Relaxed structures: Sc9In3N2

In Sc9In3N2, one In atom in 6 (site 2 of 2) was replaced by Zn, Pb or Bi. All runs used one cell of 28 atoms, in which the atoms and the lattice relaxed.

Sc9In3N2 (P-3m1), relaxed in BEEF-vdW (VASP):
{"group": "P-3m1", "cell": {"a": 6.364, "c": 7.807}, "sites": [["In", "1a", 0, 0, 0], ["In", "2d", "1/3", "2/3", 0.3347], ["N", "2d", "1/3", "2/3", 0.836], ["Sc", "3e", 0, 0.5, 0], ["Sc", "6i", 0.1701, 0.3402, 0.6714]]}

Zn substituting for In (site 2 of 2) in Sc9In3N2 (P-3m1), 1 in 6, relaxed in r2SCAN (VASP):
28
Lattice="6.3282 0 0 -3.1641 5.4803 0 0 0 15.522" pbc="T T T"
In 0 0 0.023
Sc 3.164 0.002 0.015
Sc 1.584 2.739 0.015
Sc 4.744 2.739 0.015
N 0 3.654 1.296
In 3.164 1.827 2.609
Sc 0 1.882 2.592
Sc -1.534 4.539 2.592
Sc 1.534 4.539 2.592
Sc 1.615 0.932 5.208
Sc 4.713 0.932 5.208
Sc 3.164 3.615 5.208
Zn 0 3.654 5.156
N 3.164 1.827 6.465
Sc -1.565 2.75 7.721
Sc 1.565 2.75 7.721
Sc 0 5.461 7.721
In 0 0 7.751
N 0 3.654 9.014
In 3.164 1.827 10.34
Sc 0 1.865 10.298
Sc -1.549 4.548 10.298
Sc 1.549 4.548 10.298
In 0 3.654 12.924
Sc 1.614 0.932 12.976
Sc 4.714 0.932 12.976
Sc 3.164 3.616 12.976
N 3.164 1.827 14.258

Zn substituting for In (site 2 of 2) in Sc9In3N2 (P-3m1), 1 in 6, relaxed in PBEsol (VASP):
28
Lattice="6.2617 0 0 -3.1308 5.4228 0 0 0 15.3402" pbc="T T T"
In 0 0 0.024
Sc 3.131 0.002 0.013
Sc 1.567 2.711 0.013
Sc 4.695 2.711 0.013
N 0 3.615 1.286
In 3.131 1.808 2.573
Sc 0 1.862 2.562
Sc -1.518 4.492 2.562
Sc 1.518 4.492 2.562
Sc 1.598 0.923 5.146
Sc 4.663 0.923 5.146
Zn 0 3.615 5.1
Sc 3.131 3.577 5.146
N 3.131 1.808 6.385
Sc -1.55 2.72 7.633
Sc 1.55 2.72 7.633
Sc 0 5.405 7.633
In 0 0 7.659
N 0 3.615 8.918
Sc 0 1.847 10.179
In 3.131 1.808 10.213
Sc -1.532 4.5 10.179
Sc 1.532 4.5 10.179
Sc 1.598 0.923 12.822
Sc 4.663 0.923 12.822
In 0 3.615 12.778
Sc 3.131 3.577 12.822
N 3.131 1.808 14.081

Zn substituting for In (site 2 of 2) in Sc9In3N2 (P-3m1), 1 in 6, relaxed in BEEF-vdW (VASP):
28
Lattice="6.3459 0 0 -3.173 5.4957 0 0 0 15.554" pbc="T T T"
In 0 0 0.024
Sc 3.173 0.002 0.013
Sc 1.588 2.747 0.013
Sc 4.758 2.747 0.013
N 0 3.664 1.3
In 3.173 1.832 2.611
Sc 0 1.886 2.598
Sc -1.54 4.553 2.598
Sc 1.54 4.553 2.598
Sc 1.618 0.934 5.217
Sc 4.728 0.934 5.217
Sc 3.173 3.627 5.217
Zn 0 3.664 5.173
N 3.173 1.832 6.477
Sc -1.571 2.757 7.739
Sc 1.571 2.757 7.739
Sc 0 5.477 7.739
In 0 0 7.767
N 0 3.664 9.037
Sc 0 1.869 10.322
Sc -1.554 4.561 10.322
Sc 1.554 4.561 10.322
In 3.173 1.832 10.357
Sc 1.618 0.934 13
Sc 4.728 0.934 13
Sc 3.173 3.627 13
In 0 3.664 12.954
N 3.173 1.832 14.283

Pb substituting for In (site 2 of 2) in Sc9In3N2 (P-3m1), 1 in 6, relaxed in r2SCAN (VASP):
28
Lattice="6.3517 0 0 -3.1758 5.5007 0 0 0 15.5946" pbc="T T T"
N 0 3.667 1.268
Sc 0 1.861 2.548
Sc -1.564 4.57 2.548
Sc 1.564 4.57 2.548
In 3.176 1.834 2.613
Sc 1.618 0.934 5.237
Sc 4.734 0.934 5.237
Sc 3.176 3.633 5.237
Pb 0 3.667 5.184
N 3.176 1.834 6.532
In 0 0 7.794
Sc 3.176 0.013 7.814
Sc 1.599 2.744 7.814
Sc 4.753 2.744 7.814
N 0 3.667 9.073
In 3.176 1.834 10.417
Sc 0 1.872 10.358
Sc -1.555 4.565 10.358
Sc 1.555 4.565 10.358
Sc 1.622 0.936 13.033
Sc 4.73 0.936 13.033
Sc 3.176 3.628 13.033
In 0 3.667 12.98
N 3.176 1.834 14.318
In 0 0 15.589
Sc -1.586 2.751 15.591
Sc 1.586 2.751 15.591
Sc 0 5.499 15.591

Pb substituting for In (site 2 of 2) in Sc9In3N2 (P-3m1), 1 in 6, relaxed in PBEsol (VASP):
28
Lattice="6.2838 0 0 -3.1419 5.4419 0 0 0 15.4135" pbc="T T T"
N 0 3.628 1.26
Sc 0 1.844 2.52
Sc -1.545 4.52 2.52
Sc 1.545 4.52 2.52
In 3.142 1.814 2.575
Pb 0 3.628 5.131
Sc 1.602 0.925 5.174
Sc 4.681 0.925 5.174
Sc 3.142 3.592 5.174
N 3.142 1.814 6.449
In 0 0 7.705
Sc 3.142 0.011 7.723
Sc 1.581 2.715 7.723
Sc 4.703 2.715 7.723
N 0 3.628 8.977
Sc 0 1.853 10.24
Sc -1.537 4.515 10.24
Sc 1.537 4.515 10.24
In 3.142 1.814 10.293
In 0 3.628 12.834
Sc 1.605 0.927 12.881
Sc 4.679 0.927 12.881
Sc 3.142 3.588 12.881
N 3.142 1.814 14.144
In 0 0 15.407
Sc -1.569 2.722 15.41
Sc 1.569 2.722 15.41
Sc 0 5.44 15.41

Pb substituting for In (site 2 of 2) in Sc9In3N2 (P-3m1), 1 in 6, relaxed in BEEF-vdW (VASP):
28
Lattice="6.3702 0 0 -3.1851 5.5168 0 0 0 15.6303" pbc="T T T"
N 0 3.678 1.272
In 3.185 1.839 2.615
Sc 0 1.865 2.553
Sc -1.57 4.584 2.553
Sc 1.57 4.584 2.553
Sc 1.622 0.936 5.246
Sc 4.748 0.936 5.246
Sc 3.185 3.644 5.246
Pb 0 3.678 5.2
N 3.185 1.839 6.547
In 0 0 7.813
Sc 3.185 0.013 7.835
Sc 1.604 2.752 7.835
Sc 4.767 2.752 7.835
N 0 3.678 9.098
In 3.185 1.839 10.441
Sc 0 1.876 10.385
Sc -1.56 4.579 10.385
Sc 1.56 4.579 10.385
In 0 3.678 13.012
Sc 1.626 0.938 13.06
Sc 4.745 0.938 13.06
Sc 3.185 3.64 13.06
N 3.185 1.839 14.347
In 0 0 15.622
Sc -1.591 2.759 15.626
Sc 1.591 2.759 15.626
Sc 0 5.515 15.626

Bi substituting for In (site 2 of 2) in Sc9In3N2 (P-3m1), 1 in 6, relaxed in r2SCAN (VASP):
28
Lattice="6.3551 0 0 -3.1775 5.5037 0 0 0 15.5961" pbc="T T T"
N 0 3.669 1.26
Sc 0 1.856 2.545
Sc -1.57 4.575 2.545
Sc 1.57 4.575 2.545
In 3.178 1.835 2.615
Sc 1.612 0.931 5.239
Sc 4.743 0.931 5.239
Sc 3.178 3.642 5.239
Bi 0 3.669 5.178
N 3.178 1.835 6.542
In 0 0 7.794
Sc 3.178 0.02 7.824
Sc 1.606 2.742 7.824
Sc 4.749 2.742 7.824
N 0 3.669 9.072
In 3.178 1.835 10.423
Sc 0 1.873 10.358
Sc -1.555 4.567 10.358
Sc 1.555 4.567 10.358
Sc 1.623 0.937 13.033
Sc 4.732 0.937 13.033
Sc 3.178 3.63 13.033
In 0 3.669 12.978
N 3.178 1.835 14.319
In 0 0 15.587
Sc -1.585 2.754 15.591
Sc 1.585 2.754 15.591
Sc 0 5.499 15.591

Bi substituting for In (site 2 of 2) in Sc9In3N2 (P-3m1), 1 in 6, relaxed in PBEsol (VASP):
28
Lattice="6.2859 0 0 -3.1429 5.4437 0 0 0 15.4213" pbc="T T T"
N 0 3.629 1.251
Sc 0 1.84 2.517
Sc -1.55 4.524 2.517
Sc 1.55 4.524 2.517
In 3.143 1.815 2.577
Bi 0 3.629 5.128
Sc 1.598 0.922 5.177
Sc 4.688 0.922 5.177
Sc 3.143 3.599 5.177
N 3.143 1.815 6.463
In 0 0 7.708
Sc 3.143 0.018 7.736
Sc 1.587 2.713 7.736
Sc 4.699 2.713 7.736
N 0 3.629 8.981
Sc 0 1.853 10.245
Sc -1.538 4.517 10.245
Sc 1.538 4.517 10.245
In 3.143 1.815 10.303
In 0 3.629 12.837
Sc 1.606 0.927 12.886
Sc 4.68 0.927 12.886
Sc 3.143 3.59 12.886
N 3.143 1.815 14.151
In 0 0 15.411
Sc -1.568 2.724 15.415
Sc 1.568 2.724 15.415
Sc 0 5.44 15.415

Bi substituting for In (site 2 of 2) in Sc9In3N2 (P-3m1), 1 in 6, relaxed in BEEF-vdW (VASP):
28
Lattice="6.3727 0 0 -3.1864 5.519 0 0 0 15.6346" pbc="T T T"
N 0 3.679 1.263
In 3.186 1.84 2.616
Sc 0 1.86 2.552
Sc -1.575 4.589 2.552
Sc 1.575 4.589 2.552
Sc 1.616 0.933 5.248
Sc 4.757 0.933 5.248
Bi 0 3.679 5.195
Sc 3.186 3.653 5.248
N 3.186 1.84 6.559
In 0 0 7.815
Sc 3.186 0.019 7.845
Sc 1.61 2.75 7.845
Sc 4.763 2.75 7.845
N 0 3.679 9.099
In 3.186 1.84 10.449
Sc 0 1.877 10.387
Sc -1.561 4.581 10.387
Sc 1.561 4.581 10.387
In 0 3.679 13.013
Sc 1.626 0.939 13.063
Sc 4.747 0.939 13.063
Sc 3.186 3.641 13.063
N 3.186 1.84 14.351
In 0 0 15.624
Sc -1.59 2.761 15.628
Sc 1.59 2.761 15.628
Sc 0 5.515 15.628
